Relaxed structures: TaNb2Ge6

The amount of Bi in TaNb2Ge6 was varied, by putting it in place of one Ge atom (next to 5 Ge, 2 Nb and 3 Ta) in cells of 36 and 9 atoms. In each cell the atoms and the lattice relaxed.

Bi substituting for Ge (next to 5 Ge, 2 Nb and 3 Ta) in TaNb2Ge6 (C222), 4.17% Bi, relaxed in r2SCAN:
36
Lattice="-5.0083 0 -6.7977 5.0179 0 -6.8048 5.0131 -8.6849 -0.0035" pbc="T T T"
Nb 3.77 -6.514 -11.34
Nb 1.199 -2.202 -11.261
Ge 3.762 -7.967 -9.071
Nb 1.258 -6.522 -9.064
Nb 6.27 -6.514 -9.071
Ge 3.798 -5.059 -9.074
Ge 1.251 -3.661 -9.062
Nb -1.185 -2.202 -9.143
Nb 3.763 -2.177 -9.057
Ge 1.289 -0.71 -9.059
Ta 5.064 -8.649 -6.798
Ta 9.984 -8.649 -6.815
Ge 7.524 -7.25 -6.807
Ge 2.511 -7.161 -6.803
Ge -0.004 -5.773 -6.802
Ge 5.027 -5.773 -6.805
Ta 2.511 -4.354 -6.803
Ta 7.524 -4.416 -6.807
Ge 0.064 -2.971 -6.821
Ge 4.959 -2.971 -6.785
Bi -2.502 -1.429 -6.8
Ge 2.511 -1.415 -6.803
Ge 6.319 -7.935 -4.555
Ge 1.26 -7.967 -4.535
Nb 3.765 -6.522 -4.542
Ge 1.224 -5.059 -4.532
Ge 6.241 -5.053 -4.53
Ge 3.771 -3.661 -4.544
Ge -1.223 -3.641 -4.53
Nb 1.26 -2.177 -4.55
Ge 3.733 -0.71 -4.547
Ge -1.186 -0.661 -4.44
Ge 1.19 -0.661 -2.361
Ge 3.712 -7.935 -2.253
Ge 3.79 -5.053 -2.279
Ge 1.228 -3.641 -2.272

Bi substituting for Ge (next to 5 Ge, 2 Nb and 3 Ta) in TaNb2Ge6 (C222), 4.17% Bi, relaxed in PBEsol:
36
Lattice="-4.9704 0 -6.7815 4.9804 0 -6.7888 4.9754 -8.6211 -0.0037" pbc="T T T"
Nb 3.742 -6.466 -11.312
Nb 1.195 -2.185 -11.235
Ge 3.735 -7.907 -9.051
Nb 6.224 -6.466 -9.05
Ge 3.766 -5.025 -9.054
Nb -1.18 -2.185 -9.12
Nb 1.249 -6.475 -9.043
Ge 1.247 -3.63 -9.043
Nb 3.734 -2.162 -9.035
Ge 1.276 -0.707 -9.039
Ta 5.026 -8.588 -6.78
Ta 9.91 -8.588 -6.801
Ge 7.468 -7.195 -6.791
Ge 2.493 -7.107 -6.787
Ge -0.003 -5.734 -6.785
Ge 4.989 -5.734 -6.789
Ta 7.468 -4.381 -6.791
Ta 2.493 -4.319 -6.787
Ge 0.062 -2.944 -6.806
Ge 4.924 -2.944 -6.768
Bi -2.483 -1.419 -6.783
Ge 2.493 -1.409 -6.787
Ge 1.251 -7.907 -4.523
Ge 6.269 -7.874 -4.544
Nb 3.736 -6.475 -4.531
Ge 1.22 -5.025 -4.52
Ge 6.198 -5.019 -4.518
Ge -1.218 -3.609 -4.518
Ge 3.739 -3.63 -4.531
Nb 1.251 -2.162 -4.539
Ge 3.71 -0.707 -4.535
Ge -1.176 -0.661 -4.429
Ge 1.181 -0.661 -2.356
Ge 3.758 -5.019 -2.275
Ge 1.223 -3.609 -2.267
Ge 3.687 -7.874 -2.249

Bi substituting for Ge (next to 5 Ge, 2 Nb and 3 Ta) in TaNb2Ge6 (C222), 4.17% Bi, relaxed in HSE06:
36
Lattice="-4.991 0 -6.7761 5.0001 0 -6.7828 4.9956 -8.6519 -0.0033" pbc="T T T"
Nb 3.757 -6.49 -11.305
Nb 1.196 -2.192 -11.23
Nb -1.182 -2.192 -9.108
Ge 3.745 -7.935 -9.044
Nb 1.253 -6.498 -9.033
Nb 6.248 -6.49 -9.04
Ge 3.786 -5.041 -9.047
Ge 1.245 -3.644 -9.036
Nb 3.752 -2.167 -9.027
Ge 1.286 -0.71 -9.033
Ta 5.043 -8.62 -6.776
Ta 9.953 -8.62 -6.793
Ge 7.498 -7.226 -6.784
Ge 2.502 -7.139 -6.781
Ge -0.004 -5.748 -6.78
Ge 5.009 -5.748 -6.782
Ta 7.498 -4.395 -6.784
Ta 2.502 -4.338 -6.781
Ge 0.061 -2.961 -6.798
Ge 4.943 -2.961 -6.764
Bi -2.493 -1.422 -6.778
Ge 2.502 -1.408 -6.781
Ge 1.259 -7.935 -4.518
Ge 6.298 -7.902 -4.54
Nb 3.752 -6.498 -4.53
Ge 1.218 -5.041 -4.516
Ge 6.216 -5.034 -4.513
Ge -1.216 -3.625 -4.513
Ge 3.759 -3.644 -4.526
Nb 1.253 -2.167 -4.536
Ge 3.719 -0.71 -4.529
Ge -1.188 -0.662 -4.425
Ge 1.193 -0.662 -2.354
Ge 3.779 -5.034 -2.273
Ge 1.221 -3.625 -2.266
Ge 3.698 -7.902 -2.246

Bi substituting for Ge (next to 5 Ge, 2 Nb and 3 Ta) in TaNb2Ge6 (C222), 16.7% Bi, relaxed in r2SCAN:
9
Lattice="-5.1433 0 0.017 -2.5716 4.4407 0.0085 0.0235 0 -6.8941" pbc="T T T"
Ge -3.817 0.725 -4.616
Nb -1.325 2.158 -4.506
Ge -3.779 3.773 -4.479
Nb -3.795 2.158 -2.371
Ge -6.484 3.773 -2.381
Ge -1.303 0.725 -2.261
Ge -2.572 1.499 0.009
Bi -5.143 2.97 0.017
Ta -2.572 4.421 0.009

Bi substituting for Ge (next to 5 Ge, 2 Nb and 3 Ta) in TaNb2Ge6 (C222), 16.7% Bi, relaxed in PBEsol:
9
Lattice="-5.0991 0 0.0174 -2.5496 4.4068 0.0087 0.0239 0 -6.8744" pbc="T T T"
Ge -3.785 0.726 -4.602
Nb -1.31 2.143 -4.5
Ge -3.746 3.738 -4.466
Nb -3.766 2.143 -2.357
Ge -6.428 3.738 -2.373
Ge -1.29 0.726 -2.255
Ge -2.55 1.486 0.009
Bi -5.099 2.948 0.017
Ta -2.55 4.388 0.009

Bi substituting for Ge (next to 5 Ge, 2 Nb and 3 Ta) in TaNb2Ge6 (C222), 16.7% Bi, relaxed in HSE06:
9
Lattice="-5.1174 0 0.017 -2.5587 4.4203 0.0085 0.0235 0 -6.8715" pbc="T T T"
Ge -3.793 0.725 -4.6
Nb -1.314 2.149 -4.496
Ge -3.764 3.752 -4.464
Nb -3.78 2.149 -2.359
Ge -6.447 3.752 -2.374
Ge -1.3 0.725 -2.255
Ge -2.559 1.49 0.009
Bi -5.117 2.957 0.017
Ta -2.559 4.401 0.009
